Relaxed structures: Sr3ZnPtO6

In Sr3ZnPtO6, one Pt atom in 4 was replaced by Rh or Sb. All runs used one cell of 44 atoms, in which the atoms and the lattice relaxed.

Rh substituting for Pt in Sr3ZnPtO6 (R-3c), 1 in 4, spin-polarized, relaxed in r2SCAN:
{"group": "R-3", "cell": {"a": 9.607, "c": 22.404}, "sites": [["O", "18f", 0.0194, 0.8462, 0.0558], ["O", "18f", 0.0201, 0.8474, 0.5571], ["O", "18f", 0.0204, 0.1722, 0.8078], ["O", "18f", 0.0206, 0.1726, 0.3066], ["Pt", "3b", 0, 0, 0.5], ["Pt", "6c", 0, 0, 0.2493], ["Rh", "3a", 0, 0, 0], ["Sr", "18f", 0.0004, 0.6356, 0.1248], ["Sr", "18f", 0.001, 0.6357, 0.6251], ["Zn", "6c", 0, 0, 0.1235], ["Zn", "6c", 0, 0, 0.3747]]}

Rh substituting for Pt in Sr3ZnPtO6 (R-3c), 1 in 4, spin-polarized, relaxed in PBEsol:
{"group": "R-3", "cell": {"a": 9.52, "c": 22.405}, "sites": [["O", "18f", 0.0195, 0.8465, 0.5569], ["O", "18f", 0.0197, 0.8463, 0.0558], ["O", "18f", 0.02, 0.1731, 0.3065], ["O", "18f", 0.0201, 0.1728, 0.8074], ["Pt", "3b", 0, 0, 0.5], ["Pt", "6c", 0, 0, 0.2495], ["Rh", "3a", 0, 0, 0], ["Sr", "18f", 0.0004, 0.6368, 0.1248], ["Sr", "18f", 0.0012, 0.6367, 0.6252], ["Zn", "6c", 0, 0, 0.1234], ["Zn", "6c", 0, 0, 0.3748]]}

Sb substituting for Pt in Sr3ZnPtO6 (R-3c), 1 in 4, spin-polarized, relaxed in r2SCAN:
{"group": "R-3", "cell": {"a": 9.664, "c": 22.523}, "sites": [["O", "18f", 0.0202, 0.1748, 0.3082], ["O", "18f", 0.0205, 0.8479, 0.5567], ["O", "18f", 0.0206, 0.1742, 0.8099], ["O", "18f", 0.0226, 0.8485, 0.0535], ["Pt", "3b", 0, 0, 0.5], ["Pt", "6c", 0, 0, 0.2495], ["Sb", "3a", 0, 0, 0], ["Sr", "18f", 0.0003, 0.6352, 0.1245], ["Sr", "18f", 0.01, 0.3675, 0.376], ["Zn", "6c", 0, 0, 0.1282], ["Zn", "6c", 0, 0, 0.3745]]}

Sb substituting for Pt in Sr3ZnPtO6 (R-3c), 1 in 4, spin-polarized, relaxed in PBEsol:
{"group": "R-3", "cell": {"a": 9.589, "c": 22.505}, "sites": [["O", "18f", 0.0198, 0.847, 0.5565], ["O", "18f", 0.0199, 0.175, 0.3078], ["O", "18f", 0.0205, 0.1745, 0.8095], ["O", "18f", 0.0229, 0.8467, 0.0537], ["Pt", "3b", 0, 0, 0.5], ["Pt", "6c", 0, 0, 0.2495], ["Sb", "3a", 0, 0, 0], ["Sr", "18f", 0.0002, 0.6356, 0.1248], ["Sr", "18f", 0.0102, 0.3666, 0.3758], ["Zn", "6c", 0, 0, 0.1278], ["Zn", "6c", 0, 0, 0.3745]]}
